Relaxed structures: Pd7SnSb2

One point defect at a time was put into Pd7SnSb2: Pd vacancy (8-fold site); Pd vacancy (10-fold site); Pd interstitial. The perfect cell has 30 atoms. Its lattice was held, and the atoms relaxed.

Pd7SnSb2 (I4/mmm), relaxed in r2SCAN:
{"group": "I4/mmm", "cell": {"a": 4.026, "c": 22.129}, "sites": [["Pd", "2a", 0, 0, 0], ["Pd", "4d", 0, 0.5, 0.25], ["Pd", "8g", 0, 0.5, 0.0899], ["Sb", "4e", 0, 0, 0.1687], ["Sn", "2b", 0, 0, 0.5]]}

Pd7SnSb2 (I4/mmm), relaxed in PBEsol:
{"group": "I4/mmm", "cell": {"a": 3.98, "c": 22.147}, "sites": [["Pd", "2a", 0, 0, 0], ["Pd", "4d", 0, 0.5, 0.25], ["Pd", "8g", 0, 0.5, 0.0898], ["Sb", "4e", 0, 0, 0.1687], ["Sn", "2b", 0, 0, 0.5]]}

A neutral Pd vacancy (8-fold site) in Pd7SnSb2 (I4/mmm), 30-atom cell, relaxed in r2SCAN:
{"group": "F222", "cell": {"a": 5.694, "b": 17.081, "c": 22.129}, "sites": [["Pd", "4b", 0, 0, 0.5], ["Pd", "4c", 0.25, 0.25, 0.25], ["Pd", "8f", 0, 0.1653, 0.5], ["Pd", "8f", 0, 0.1665, 0], ["Pd", "8g", 0, 0, 0.16], ["Pd", "8g", 0, 0, 0.3407], ["Pd", "8i", 0.25, 0.0836, 0.75], ["Pd", "16k", 0.0005, 0.1666, 0.1596], ["Pd", "16k", 0.0024, 0.1662, 0.6587], ["Sb", "8h", 0.25, 0.25, 0.0806], ["Sb", "16k", 0.2441, 0.0811, 0.9201], ["Sn", "4d", 0.25, 0.25, 0.75], ["Sn", "8i", 0.25, 0.0836, 0.25]]}

A neutral Pd vacancy (8-fold site) in Pd7SnSb2 (I4/mmm), 30-atom cell, relaxed in PBEsol:
{"group": "F222", "cell": {"a": 5.629, "b": 16.887, "c": 22.147}, "sites": [["Pd", "4b", 0, 0, 0.5], ["Pd", "4c", 0.25, 0.25, 0.25], ["Pd", "8f", 0, 0.1654, 0.5], ["Pd", "8f", 0, 0.1665, 0], ["Pd", "8g", 0, 0, 0.1601], ["Pd", "8g", 0, 0, 0.3406], ["Pd", "8i", 0.25, 0.0834, 0.75], ["Pd", "16k", 0.0008, 0.1665, 0.1597], ["Pd", "16k", 0.0026, 0.1663, 0.659], ["Sb", "8h", 0.25, 0.25, 0.0808], ["Sb", "16k", 0.2438, 0.0812, 0.9201], ["Sn", "4d", 0.25, 0.25, 0.75], ["Sn", "8i", 0.25, 0.0836, 0.25]]}

A neutral Pd vacancy (10-fold site) in Pd7SnSb2 (I4/mmm), 30-atom cell, relaxed in r2SCAN:
29
Lattice="4.026 4.026 0 4.026 -8.0519 0 -2.013 -2.013 -11.0645" pbc="T T T"
Pd 2.013 -6.039 -11.051
Sn 4.026 -4.026 -11.055
Sn 0.007 -3.998 -11.034
Pd 1.986 -1.952 -11.014
Sn -0.007 -0.028 -11.034
Pd 2.04 1.952 -11.014
Pd 1.996 -8.079 -9.064
Pd 4.028 -6.084 -9.1
Pd 2.03 -3.999 -9.064
Pd 4.024 -1.968 -9.1
Pd 0 -2.013 -9.021
Sb 2.053 -1.939 -7.37
Sb 1.973 1.939 -7.37
Sb 2.013 -6.039 -7.347
Pd 6.017 -4.054 -5.59
Pd 2.034 -3.998 -5.59
Pd 0 -2.013 -5.643
Pd 4.011 -6.055 -5.516
Pd 4.041 -1.997 -5.516
Pd 2.013 0 -5.505
Sb 4.026 -4.026 -3.728
Sb -0.034 -0.048 -3.747
Sb 4.06 0.048 -3.747
Pd 4.012 -6.06 -1.99
Pd 2.018 -4.006 -1.958
Pd 6.034 -4.046 -1.958
Pd 4.04 -1.992 -1.99
Pd 2.013 0 -2.014
Pd 4.026 2.013 -1.952

A neutral Pd vacancy (10-fold site) in Pd7SnSb2 (I4/mmm), 30-atom cell, relaxed in PBEsol:
29
Lattice="3.9803 3.9803 0 3.9803 -7.9607 0 -1.9902 -1.9902 -11.0736" pbc="T T T"
Pd 1.99 -5.971 -11.061
Sn 3.98 -3.98 -11.07
Sn 0.005 -3.95 -11.037
Pd -1.958 -2.03 -11.028
Pd 1.958 -1.95 -11.028
Sn -0.005 -0.03 -11.037
Pd 1.964 -7.991 -9.06
Pd 3.977 -6.02 -9.119
Pd 2.016 -3.95 -9.06
Pd 3.984 -1.941 -9.119
Pd 0 -1.99 -9.018
Sb 2.049 -1.889 -7.38
Sb 1.931 1.889 -7.38
Sb 1.99 -5.971 -7.349
Pd 0 -1.99 -5.679
Pd 5.938 -4.02 -5.612
Pd 2.022 -3.941 -5.612
Pd 3.955 -5.998 -5.508
Pd 4.006 -1.962 -5.508
Pd 1.99 0 -5.48
Sb -0.054 -0.069 -3.751
Sb 4.034 0.069 -3.751
Sb 3.98 -3.98 -3.735
Pd 3.962 -5.993 -2.001
Pd 3.999 -1.967 -2.001
Pd 1.99 0 -2.029
Pd 1.999 -3.954 -1.95
Pd 5.961 -4.007 -1.95
Pd 3.98 1.99 -1.931

A neutral Pd interstitial in Pd7SnSb2 (I4/mmm), 30-atom cell, relaxed in r2SCAN:
{"group": "Fmm2", "cell": {"a": 5.694, "b": 17.081, "c": 22.129}, "sites": [["Pd", "4a", 0, 0, 0.6734], ["Pd", "4a", 0, 0, 0.9961], ["Pd", "8b", 0.25, 0.25, 0.0916], ["Pd", "8b", 0.25, 0.25, 0.245], ["Pd", "8b", 0.25, 0.25, 0.4115], ["Pd", "8c", 0, 0.1683, 0.4992], ["Pd", "16e", 0.2463, 0.0837, 0.0856], ["Pd", "16e", 0.2473, 0.085, 0.4087], ["Pd", "16e", 0.2474, 0.0845, 0.2574], ["Sb", "4a", 0, 0, 0.1692], ["Sb", "4a", 0, 0, 0.8345], ["Sb", "8c", 0, 0.163, 0.6678], ["Sb", "8c", 0, 0.1731, 0.3308], ["Sn", "4a", 0, 0, 0.497], ["Sn", "8c", 0, 0.167, 0.0006]]}

A neutral Pd interstitial in Pd7SnSb2 (I4/mmm), 30-atom cell, relaxed in PBEsol:
{"group": "Fmm2", "cell": {"a": 5.629, "b": 16.887, "c": 22.147}, "sites": [["Pd", "4a", 0, 0, 0.004], ["Pd", "4a", 0, 0, 0.3264], ["Pd", "8b", 0.25, 0.25, 0.0882], ["Pd", "8b", 0.25, 0.25, 0.255], ["Pd", "8b", 0.25, 0.25, 0.4088], ["Pd", "8c", 0, 0.1679, 0.5008], ["Pd", "16e", 0.2466, 0.0835, 0.9142], ["Pd", "16e", 0.2474, 0.0849, 0.5914], ["Pd", "16e", 0.2474, 0.0846, 0.7427], ["Sb", "4a", 0, 0, 0.1657], ["Sb", "4a", 0, 0, 0.8305], ["Sb", "8c", 0, 0.1633, 0.3323], ["Sb", "8c", 0, 0.1737, 0.6691], ["Sn", "4a", 0, 0, 0.503], ["Sn", "8c", 0, 0.1668, 0.9995]]}
